Relaxed structures: BaMn3O4

In BaMn3O4, every Mn atom was replaced by Cr, Ni, Pd or Cd. Each began in the structure of BaMn3O4, and the atoms and the lattice relaxed within its symmetry.

BaMn3O4 (Cmmm), spin-polarized, relaxed in r2SCAN (VASP):
{"group": "Cmmm", "cell": {"a": 5.636, "b": 11.391, "c": 3.835}, "sites": [["Ba", "2a", 0, 0, 0], ["Mn", "2c", 0, 0.5, 0.5], ["Mn", "4j", 0, 0.2483, 0.5], ["O", "8q", 0.2475, 0.3683, 0.5]]}

BaMn3O4 (Cmmm), spin-polarized, relaxed in PBEsol (VASP):
{"group": "Cmmm", "cell": {"a": 5.522, "b": 11.101, "c": 3.791}, "sites": [["Ba", "2a", 0, 0, 0], ["Mn", "2c", 0, 0.5, 0.5], ["Mn", "4j", 0, 0.2483, 0.5], ["O", "8q", 0.2452, 0.3706, 0.5]]}

BaCr3O4 (Cmmm), spin-polarized, not the ground state, relaxed in PBEsol (VASP):
{"group": "Cmmm", "cell": {"a": 5.586, "b": 11.21, "c": 3.897}, "sites": [["Ba", "2a", 0, 0, 0], ["Cr", "2c", 0, 0.5, 0.5], ["Cr", "4j", 0, 0.2451, 0.5], ["O", "8q", 0.239, 0.3719, 0.5]]}

BaNi3O4 (Cmmm), spin-polarized, not the ground state, relaxed in PBEsol (VASP):
{"group": "Cmmm", "cell": {"a": 5.354, "b": 10.67, "c": 3.999}, "sites": [["Ba", "2a", 0, 0, 0], ["Ni", "2c", 0, 0.5, 0.5], ["Ni", "4j", 0, 0.2441, 0.5], ["O", "8q", 0.2371, 0.3688, 0.5]]}

BaPd3O4 (Cmmm), unstable to distortion according to a learned potential, relaxed in PBEsol (VASP):
{"group": "Cmmm", "cell": {"a": 5.806, "b": 11.455, "c": 3.78}, "sites": [["Ba", "2a", 0, 0, 0], ["O", "8q", 0.2431, 0.3722, 0.5], ["Pd", "2c", 0, 0.5, 0.5], ["Pd", "4j", 0, 0.2469, 0.5]]}

BaCd3O4 (Cmmm), relaxed in PBEsol (VASP):
{"group": "Cmmm", "cell": {"a": 6.211, "b": 12.424, "c": 3.665}, "sites": [["Ba", "2a", 0, 0, 0], ["Cd", "2c", 0, 0.5, 0.5], ["Cd", "4j", 0, 0.2532, 0.5], ["O", "8q", 0.2434, 0.1224, 0.5]]}

BaCr3O4 (Cmmm), held on the lattice of BaMn3O4, spin-polarized, relaxed in r2SCAN (VASP):
{"group": "Cmmm", "cell": {"a": 5.637, "b": 11.391, "c": 3.836}, "sites": [["Ba", "2a", 0, 0, 0], ["Cr", "2c", 0, 0.5, 0.5], ["Cr", "4j", 0, 0.247, 0.5], ["O", "8q", 0.242, 0.373, 0.5]]}

BaCr3O4 (Cmmm), held on the lattice of BaMn3O4, spin-polarized, relaxed in PBEsol (VASP):
{"group": "Cmmm", "cell": {"a": 5.522, "b": 11.101, "c": 3.79}, "sites": [["Ba", "2a", 0, 0, 0], ["Cr", "2c", 0, 0.5, 0.5], ["Cr", "4j", 0, 0.2451, 0.5], ["O", "8q", 0.2394, 0.3721, 0.5]]}
